Magnetic moments of NaVAs2O7 (C2)

The starting structure is that of LiFeAs2O7 (C2), with Fe replaced by V, and Li replaced by Na.

VASP relaxed the atoms and the lattice in PBE+U, with PBE PAW potentials (O, Na_pv, V_pv, As), a 520 eV cutoff, Gaussian smearing of 0.05 eV, U = 3.25 eV on V d and 4×4×5 k-points along the computed cell's own vectors. r2SCAN was run once at that geometry, with no U, from the same starting spins. The spins are collinear and spin–orbit coupling is left out, so no moment has an orbital part. An atom's moment is the part within a sphere round it, so the atoms' moments needn't add up to the cell's. In a test, such moments on V to Ni lay typically 0.2 to 0.4 μB from measured ordered moments. In a test, a search of spin orders like the one below ended with antiparallel spins for three in four known antiferromagnets, and with parallel ones for seven in eight ferromagnets.

Computing times, on virtual CPUs of a shared server
Method | k-points | Work | Runs | Total CPU time
PBE+U (VASP) | 4×4×5 | 1 cell of 11 atoms, relaxed | 7 | 2.7 h
r2SCAN (VASP) | 4×4×5 | 1 cell of 11 atoms, fixed geometry | 1 | 9.6 min
A total includes any relaxation, mostly from another method's geometry, and further runs for band edges, spin states, other properties or references, whose cells and meshes can differ.

The PBE+U formation energy is against the pure elements, each relaxed by the same method but with no U on V. It includes the fitted corrections of Wang et al. (2021) that the Materials Project uses: −0.687 eV for each O and −1.700 eV for each V. In a test on known compounds, such values lay typically 0.05 eV per atom from measured enthalpies, and over 0.18 in one case of ten. It doesn't show whether the crystal is stable against other compounds.

The crystal is monoclinic, C2 (No. 5), with a = 6.967 Å, b = 8.673 Å, c = 4.804 Å, β = 101.6°. These and the sites are of the conventional cell, and the computed one has 11 atoms.

Element | Site | Position | Spin moment in PBE+U (μB) | Spin moment in r2SCAN (μB)
O | 4c | 0.2695, 0.5207, 0.1991 | 0.00 | 0.00
O | 4c | 0.1742, 0.8401, 0.2506 | 0.00 | 0.00
O | 4c | 0.1181, 0.1780, 0.2733 | −0.01 | −0.01
O | 2b | 0, 0.5848, 1/2 | 0.00 | 0.01
Na | 2a | 0, 0.3856, 0 | 0.00 | 0.00
V | 2a | 0, 0.0034, 0 | 1.88 | 1.84
As | 4c | 0.2827, 0.1667, 0.5874 | 0.01 | 0.01

Property | Method and value
Net spin moment of the 11-atom cell | PBE+U gives 2.00 μB, r2SCAN gives 2.00 μB
Formation energy | PBE+U gives −1.999 eV/atom
Volume | PBE+U gives 12.93 Å³ per atom

In PBE+U the state given has parallel spins, and a gap at the computed k-points. Its spins started with sizes of 3 μB on V. The crystal was first relaxed from a start with parallel spins, and two other patterns of signs were then tried at that geometry. The first state is the one given. The nearest other had antiparallel spins that cancel, and lay within 1 meV per atom of V of it, above or below. So small a difference leaves the true order open. The relaxation kept the symmetry of the atoms and their starting spins. Any distortions of under 0.02 Å were then averaged out.